Relaxed structures: HgZnSSe

Films of HgZnSSe with (11-20) faces were cut to different thicknesses. Each has the bulk's composition, and bare surfaces. Indices refer to the conventional cell of the ordered crystal (P3m1). The in-plane lattice was held at the bulk's, and all atoms relaxed.

The (11-20) surface of HgZnSSe (P3m1), 4.1 Å film, relaxed in r2SCAN (VASP):
8
Lattice="6.7429 0 0 0 7.0758 0 0 0 15.0323" pbc="T T F"
S 5.626 1.125 6.296
Se 2.526 5.965 6.367
Zn 3.557 0.895 7.167
Hg 0.091 6.167 7.209
Hg 0.091 2.629 7.823
Zn 3.557 4.433 7.865
Se 2.526 2.427 8.665
S 5.626 4.663 8.737

The (11-20) surface of HgZnSSe (P3m1), 4.1 Å film, relaxed in PBEsol (VASP):
8
Lattice="6.6862 0 0 0 7.0349 0 0 0 15.0323" pbc="T T F"
S 5.589 1.105 6.291
Se 2.502 5.937 6.358
Zn 3.525 0.904 7.167
Hg 0.086 6.125 7.219
Hg 0.086 2.607 7.813
Zn 3.525 4.421 7.865
Se 2.502 2.419 8.674
S 5.589 4.622 8.741

The (11-20) surface of HgZnSSe (P3m1), 6.1 Å film, relaxed in r2SCAN (VASP):
12
Lattice="6.7429 0 0 0 7.0758 0 0 0 17.0645" pbc="T T F"
S 5.645 1.322 6.321
Se 2.633 5.695 6.401
Hg 0.218 6.384 6.779
Zn 3.566 0.743 6.952
Se 2.502 2.275 8.532
Hg 6.445 2.393 8.532
Zn 3.364 4.676 8.532
S 5.709 4.824 8.532
Zn 3.566 0.743 10.112
Hg 0.218 6.384 10.285
S 5.645 1.322 10.743
Se 2.633 5.695 10.664

The (11-20) surface of HgZnSSe (P3m1), 6.1 Å film, relaxed in PBEsol (VASP):
12
Lattice="6.6862 0 0 0 7.0349 0 0 0 17.0645" pbc="T T F"
S 5.61 1.316 6.33
Se 2.609 5.671 6.401
Hg 0.194 6.324 6.823
Zn 3.536 0.749 6.974
Se 2.479 2.294 8.532
Hg 6.414 2.34 8.532
Zn 3.329 4.688 8.532
S 5.67 4.768 8.532
Zn 3.536 0.749 10.091
Hg 0.194 6.324 10.242
S 5.61 1.316 10.734
Se 2.609 5.671 10.663

The (11-20) surface of HgZnSSe (P3m1), 8.1 Å film, relaxed in r2SCAN (VASP):
16
Lattice="6.7429 0 0 0 7.0758 0 0 0 19.0968" pbc="T T F"
S 5.669 1.221 6.232
Se 2.621 5.791 6.405
Zn 3.605 0.798 7.024
Hg 0.172 6.276 6.972
Hg 6.628 2.408 8.231
Zn 3.377 4.716 8.451
Se 2.561 2.341 8.563
S 5.71 4.752 8.623
S 5.71 1.214 10.474
Se 2.561 5.879 10.533
Zn 3.377 1.178 10.646
Hg 6.628 5.946 10.866
Hg 0.172 2.739 12.125
Zn 3.605 4.335 12.073
Se 2.621 2.254 12.692
S 5.669 4.759 12.864

The (11-20) surface of HgZnSSe (P3m1), 8.1 Å film, relaxed in PBEsol (VASP):
16
Lattice="6.6862 0 0 0 7.0349 0 0 0 19.0968" pbc="T T F"
S 5.632 1.246 6.265
Se 2.605 5.746 6.409
Zn 3.579 0.783 7.048
Hg 0.175 6.266 6.968
Hg 6.552 2.352 8.319
Zn 3.34 4.694 8.466
Se 2.534 2.331 8.574
S 5.671 4.722 8.589
S 5.671 1.205 10.507
Se 2.534 5.848 10.523
Zn 3.34 1.177 10.631
Hg 6.552 5.869 10.778
Zn 3.579 4.3 12.049
Hg 0.175 2.749 12.129
Se 2.605 2.229 12.688
S 5.632 4.763 12.832
